Relaxed structures: Rh2Cu3

Hydrostatic pressure was applied to Rh2Cu3. The atoms and the lattice relaxed at each pressure.

Rh2Cu3 (I4/mmm), spin-polarized, relaxed in HISS (doubtful):
{"group": "I4/mmm", "cell": {"a": 2.618, "c": 19.034}, "sites": [["Cu", "2a", 0, 0, 0], ["Cu", "4e", 0, 0, 0.203], ["Rh", "4e", 0, 0, 0.3979]]}

Rh2Cu3 (I4/mmm), at 4 GPa, spin-polarized, relaxed in r2SCAN:
{"group": "I4/mmm", "cell": {"a": 2.638, "c": 17.715}, "sites": [["Cu", "2a", 0, 0, 0], ["Cu", "4e", 0, 0, 0.2038], ["Rh", "4e", 0, 0, 0.3978]]}

Rh2Cu3 (I4/mmm), at 4 GPa, spin-polarized, relaxed in PBEsol:
{"group": "I4/mmm", "cell": {"a": 2.614, "c": 17.754}, "sites": [["Cu", "2a", 0, 0, 0], ["Cu", "4e", 0, 0, 0.2036], ["Rh", "4e", 0, 0, 0.3979]]}

Rh2Cu3 (I4/mmm), at 4 GPa, spin-polarized, relaxed in HISS (doubtful):
{"group": "I4/mmm", "cell": {"a": 2.591, "c": 18.937}, "sites": [["Cu", "2a", 0, 0, 0], ["Cu", "4e", 0, 0, 0.2033], ["Rh", "4e", 0, 0, 0.3976]]}

Rh2Cu3 (I4/mmm), at 8 GPa, spin-polarized, relaxed in r2SCAN:
{"group": "I4/mmm", "cell": {"a": 2.631, "c": 17.497}, "sites": [["Cu", "2a", 0, 0, 0], ["Cu", "4e", 0, 0, 0.2041], ["Rh", "4e", 0, 0, 0.3977]]}

Rh2Cu3 (I4/mmm), at 8 GPa, spin-polarized, relaxed in PBEsol:
{"group": "I4/mmm", "cell": {"a": 2.604, "c": 17.589}, "sites": [["Cu", "2a", 0, 0, 0], ["Cu", "4e", 0, 0, 0.2038], ["Rh", "4e", 0, 0, 0.3979]]}

Rh2Cu3 (I4/mmm), at 8 GPa, spin-polarized, relaxed in HISS (doubtful):
{"group": "I4/mmm", "cell": {"a": 2.579, "c": 18.691}, "sites": [["Cu", "2a", 0, 0, 0], ["Cu", "4e", 0, 0, 0.2035], ["Rh", "4e", 0, 0, 0.3976]]}

Rh2Cu3 (I4/mmm), at 16 GPa, spin-polarized, relaxed in r2SCAN:
{"group": "I4/mmm", "cell": {"a": 2.618, "c": 17.114}, "sites": [["Cu", "2a", 0, 0, 0], ["Cu", "4e", 0, 0, 0.2044], ["Rh", "4e", 0, 0, 0.3976]]}

Rh2Cu3 (I4/mmm), at 16 GPa, spin-polarized, relaxed in PBEsol:
{"group": "I4/mmm", "cell": {"a": 2.588, "c": 17.263}, "sites": [["Cu", "2a", 0, 0, 0], ["Cu", "4e", 0, 0, 0.2041], ["Rh", "4e", 0, 0, 0.3978]]}

Rh2Cu3 (I4/mmm), at 16 GPa, spin-polarized, relaxed in HISS (doubtful):
{"group": "I4/mmm", "cell": {"a": 2.558, "c": 18.308}, "sites": [["Cu", "2a", 0, 0, 0], ["Cu", "4e", 0, 0, 0.2038], ["Rh", "4e", 0, 0, 0.3975]]}

Rh2Cu3 (I4/mmm), at 16 GPa, spin-polarized, relaxed in HSE06:
{"group": "I4/mmm", "cell": {"a": 2.57, "c": 18.009}, "sites": [["Cu", "2a", 0, 0, 0], ["Cu", "4e", 0, 0, 0.2036], ["Rh", "4e", 0, 0, 0.3979]]}
